Rb3NaO12 (I-42m)

This crystal was built from KO3 (I4/mcm) by replacing K by Na, then replacing 75% of the Na by Rb in an ordered pattern.

VASP relaxed the cell in PBE, with PBE PAW potentials (O, Na_pv, Rb_sv), a 520 eV cutoff, Gaussian smearing of 0.1 eV. A copy was also relaxed with the machine-learned potential SevenNet-l3i5.

Computing times, on virtual CPUs of a shared server
Method | k-points | One run
PBE (VASP) | 7×7×7 | 3.1 min on 4 CPUs
SevenNet-l3i5 | n/a | under 1 s on 1 CPU
One run is the wall time to compute the 16-atom cell from scratch, at fixed geometry with those k-points, plus any analysis of its bands, orbitals and charges, which differs between methods.

The density of states is a broadened average over interpolated bands, and can be 20% or more from the value at the Fermi level itself. The orbitals' densities at the program's own Fermi level add up to more than the PBE density of states. Two such values in three are over 10% too low, and some by half.

The crystal is tetragonal (I-42m). Its primitive cell in POSCAR format:
Rb3NaO12
1.0
-4.5038 4.5038 3.6635
4.5038 -4.5038 3.6635
4.5038 4.5038 -3.6635
O Rb Na
12 3 1
Direct
0.806 0.5888 0.3211
0.4112 0.7323 0.2173
0.5151 0.194 0.7827
0.2677 0.4849 0.6789
0.2235 0.3218 0.5
0.2765 0.7765 0.0983
0.6782 0.1782 0.9017
0.8218 0.7235 0.5
0.0888 0.306 0.3211
0.2323 0.9112 0.2173
0.694 0.0151 0.7827
0.9849 0.7677 0.6789
0.75 0.25 0.5
0.25 0.25 0
0.75 0.75 0
0.25 0.75 0.5

At 0 K, SevenNet-l3i5 finds no imaginary vibration at the zone centre. Its PBE energy of mixing from NaO3 and RbO3 in the I4/mcm structure is +4 meV/atom.

Formation energy (eV/atom): PBE gives −0.580, SevenNet-l3i5 gives −0.618
Volume per atom (Å³): PBE gives 18.58, SevenNet-l3i5 gives 18.58
Bulk modulus (GPa): SevenNet-l3i5 gives 15
Density of states within 0.4 eV of E_F (states/eV per atom): PBE gives 0.64

It has no band gap in PBE, and the states at the Fermi level are mainly O p.